Relaxed structures: KCu3S2

In KCu3S2, every K atom was replaced by Na or Rb. Each began in the structure of KCu3S2, and the atoms and the lattice relaxed within its symmetry.

RbCu3S2 (C2/m), held on the lattice of KCu3S2, relaxed in PBEsol (VASP):
{"group": "C2/m", "cell": {"a": 14.37, "b": 3.828, "c": 8.157, "beta": 113.04}, "sites": [["Cu", "4i", 0.0593, 0, 0.4054], ["Cu", "4i", 0.0912, 0.5, 0.6356], ["Cu", "4i", 0.1891, 0.5, 0.4295], ["Rb", "4i", 0.1379, 0, 0.045], ["S", "4i", 0.0225, 0.5, 0.2379], ["S", "4i", 0.1918, 0, 0.6801]]}
